Relaxed structures: InAl2As3

In InAl2As3, a fraction x of the In atoms was replaced by Ga. Every composition used one cell of 24 atoms with 4 of these sites, and the atoms and the lattice relaxed.

InAl2As3 (Cm), relaxed in r2SCAN (VASP):
{"group": "Cm", "cell": {"a": 7.118, "b": 12.331, "c": 4.106, "beta": 125.22}, "sites": [["Al", "4b", 0.0871, 0.3311, 0.0013], ["As", "2a", 0.3093, 0.5, 0.2235], ["As", "4b", 0.3504, 0.1752, 0.2647], ["In", "2a", 0.088, 0, 0.0022]]}

In3GaAl8As12 (Cm), relaxed in PBEsol (GPAW):
{"group": "Cm", "cell": {"a": 13.55, "b": 12.265, "c": 7.07, "beta": 100.13}, "sites": [["Al", "4b", 0.0842, 0.3329, 0.9987], ["Al", "4b", 0.0887, 0.1678, 0.5026], ["Al", "4b", 0.3362, 0.1671, 0.2504], ["Al", "4b", 0.3369, 0.3291, 0.7501], ["As", "2a", 0.1422, 0.5, 0.1708], ["As", "2a", 0.1516, 0, 0.6728], ["As", "2a", 0.3888, 0, 0.4338], ["As", "2a", 0.394, 0.5, 0.9168], ["As", "4b", 0.1512, 0.1759, 0.1966], ["As", "4b", 0.1523, 0.326, 0.6981], ["As", "4b", 0.3984, 0.1656, 0.9399], ["As", "4b", 0.4036, 0.3252, 0.4464], ["Ga", "2a", 0.336, 0, 0.7502], ["In", "2a", 0.0843, 0.5, 0.5024], ["In", "2a", 0.0889, 0, 0.0007], ["In", "2a", 0.3372, 0.5, 0.2505]]}

InGaAl4As6 (Cm), relaxed in r2SCAN (VASP):
{"group": "Cm", "cell": {"a": 7.028, "b": 12.195, "c": 7.026, "beta": 109.31}, "sites": [["Al", "4b", 0.086, 0.334, 0.9999], ["Al", "4b", 0.086, 0.1693, 0.4996], ["As", "2a", 0.4572, 0.5, 0.6058], ["As", "2a", 0.4786, 0, 0.1303], ["As", "4b", 0.4541, 0.3238, 0.1297], ["As", "4b", 0.4607, 0.1658, 0.6268], ["Ga", "2a", 0.0866, 0.5, 0.5001], ["In", "2a", 0.0855, 0, 0.9999]]}

InGaAl4As6 (Cm), relaxed in PBEsol (GPAW):
{"group": "Cm", "cell": {"a": 7.032, "b": 12.204, "c": 7.029, "beta": 109.28}, "sites": [["Al", "4b", 0.087, 0.1692, 0.5002], ["Al", "4b", 0.0873, 0.3339, 0.0004], ["As", "2a", 0.1959, 0.5, 0.8703], ["As", "2a", 0.2153, 0, 0.3929], ["As", "4b", 0.2126, 0.3341, 0.3733], ["As", "4b", 0.2186, 0.1755, 0.8706], ["Ga", "2a", 0.0866, 0.5, 0.4997], ["In", "2a", 0.0877, 0, 0.0002]]}

InGa3Al8As12 (Cm), relaxed in PBEsol (GPAW):
{"group": "Cm", "cell": {"a": 13.409, "b": 12.14, "c": 6.994, "beta": 100.16}, "sites": [["Al", "4b", 0.0862, 0.1645, 0.5006], ["Al", "4b", 0.0868, 0.3318, 0.0001], ["Al", "4b", 0.3343, 0.1677, 0.2488], ["Al", "4b", 0.3387, 0.3316, 0.7524], ["As", "2a", 0.1474, 0, 0.6892], ["As", "2a", 0.1528, 0.5, 0.1717], ["As", "2a", 0.3893, 0, 0.4344], ["As", "2a", 0.3993, 0.5, 0.9357], ["As", "4b", 0.1477, 0.1667, 0.1892], ["As", "4b", 0.1528, 0.3243, 0.6955], ["As", "4b", 0.3991, 0.3327, 0.4384], ["As", "4b", 0.4001, 0.1655, 0.94], ["Ga", "2a", 0.0861, 0, 0.001], ["Ga", "2a", 0.3342, 0, 0.7521], ["Ga", "2a", 0.3391, 0.5, 0.2494], ["In", "2a", 0.0866, 0.5, 0.4999]]}

GaAl2As3 (Cm), relaxed in r2SCAN (VASP):
{"group": "Cm", "cell": {"a": 6.944, "b": 12.046, "c": 4.013, "beta": 125.29}, "sites": [["Al", "4b", 0.0868, 0.3333, 0.0007], ["As", "2a", 0.3365, 0.5, 0.2512], ["As", "4b", 0.3374, 0.1668, 0.2513], ["Ga", "2a", 0.0874, 0, 0.0024]]}

GaAl2As3 (Cm), relaxed in PBEsol (GPAW):
{"group": "Cm", "cell": {"a": 6.957, "b": 12.076, "c": 4.022, "beta": 125.29}, "sites": [["Al", "4b", 0.0862, 0.3332, 0.9988], ["As", "2a", 0.3373, 0, 0.7499], ["As", "4b", 0.3355, 0.3331, 0.748], ["Ga", "2a", 0.086, 0, 0.9987]]}
